SrCuNiF6 (C2)

The starting structure is a calculated one from the Alexandria database (agm005096946).

Structure relaxed by HSE06 in a DFT program. Relaxed separately: r2SCAN, the machine-learned potential MACE-MPA-0 and r2SCAN+rVV10.

Computing times, on virtual CPUs of a shared AMD EPYC server
Method | k-points | One run
HSE06 | 6×6×5 | 3.2 min on 6 CPUs
r2SCAN | 6×6×5 | 2.3 min on 1 CPU
r2SCAN+rVV10 | 6×6×5 | 1.7 min on 2 CPUs
HISS | 3×3×3 | 2 min on 1 CPU
MACE-MPA-0 | n/a | under 1 s on 1 CPU
PBEsol+DMFT (w2dynamics) | 8×8×6 | not given
One run is the wall time to compute the 9-atom cell from scratch, at fixed geometry with those k-points, plus any analysis of its bands, orbitals and charges, which differs between methods. DMFT's k-points and times are for primitive cells, which can have fewer atoms, and one run covers its bands and all the iterations of its loop.

Bulk SrCuNiF6 was computed with parallel spins. At its relaxed geometry under PBEsol, the lower of two antiparallel starts ends within 15 meV per magnetic atom, so the true order is left open.

Monoclinic, C2 (No. 5), with a = 5.443 Å, b = 8.949 Å, c = 5.243 Å, β = 92.1°
F 4c (0.135, 0.489, 0.709), 4c (0.336, 0.308, 0.269), 4c (0.181, 0.175, 0.694)
Ni 2b (0, 0.663, 1/2)
Cu 2b (0, 0.327, 1/2)
Sr 2a (0, 0.998, 0)

Sr has 6 F at 2.40 to 2.48 Å; Cu has 6 F at 1.94 to 2.23 Å; Ni has 6 F at 1.97 to 2.05 Å.

Band gap (eV): HSE06 gives 4.39, r2SCAN gives 1.17, r2SCAN+rVV10 gives 1.15
Formation energy (eV/atom): HSE06 gives −2.797, r2SCAN gives −2.748, r2SCAN+rVV10 gives −2.767
Spin moment per atom (μB): HSE06 gives 0.33, r2SCAN gives 0.33, r2SCAN+rVV10 gives 0.33
Volume per atom (Å³): HSE06 gives 14.18, r2SCAN gives 13.95, MACE-MPA-0 gives 14.67, r2SCAN+rVV10 gives 13.75
Bulk modulus (GPa): MACE-MPA-0 gives 56
Shear modulus (GPa): MACE-MPA-0 gives 25
Debye temperature from elasticity (K): MACE-MPA-0 gives 334

The hybrid HISS in a DFT program disagrees on the band gap, giving 5.85 eV. Dynamical mean-field theory (PBEsol+DMFT in w2dynamics; U = 9.4 eV and J = 0.98 eV on Cu d; U = 8.9 eV and J = 0.93 eV on Ni d; a static U of 12 eV on F p) describes the paramagnet at 600 K. Such results depend on U and J. The paramagnet is an insulator, but the Monte Carlo doesn't settle the size of its gap. It has unscreened d moments of up to 1.9 μB.

At 0 K, PBEsol in a DFT program finds no imaginary vibration at the zone centre.